Relaxed structures: Sr3NP

In Sr3NP, every Sr atom was replaced by Ca, Ba or Pb. Each began in the structure of Sr3NP, and the atoms and the lattice relaxed within its symmetry.

Sr3NP (Pm-3m), unstable to distortion according to a learned potential, relaxed in PBEsol (VASP):
{"group": "Pm-3m", "cell": {"a": 5.015}, "sites": [["N", "1b", 0.5, 0.5, 0.5], ["P", "1a", 0, 0, 0], ["Sr", "3c", 0, 0.5, 0.5]]}

Ba3NP (Pm-3m), unstable to distortion according to a learned potential, relaxed in PBEsol (VASP):
{"group": "Pm-3m", "cell": {"a": 5.364}, "sites": [["Ba", "3c", 0, 0.5, 0.5], ["N", "1b", 0.5, 0.5, 0.5], ["P", "1a", 0, 0, 0]]}

Ba3NP (Pm-3m), held on the lattice of Sr3NP, relaxed in PBEsol (VASP):
{"group": "Pm-3m", "cell": {"a": 5.015}, "sites": [["Ba", "3c", 0, 0.5, 0.5], ["N", "1b", 0.5, 0.5, 0.5], ["P", "1a", 0, 0, 0]]}
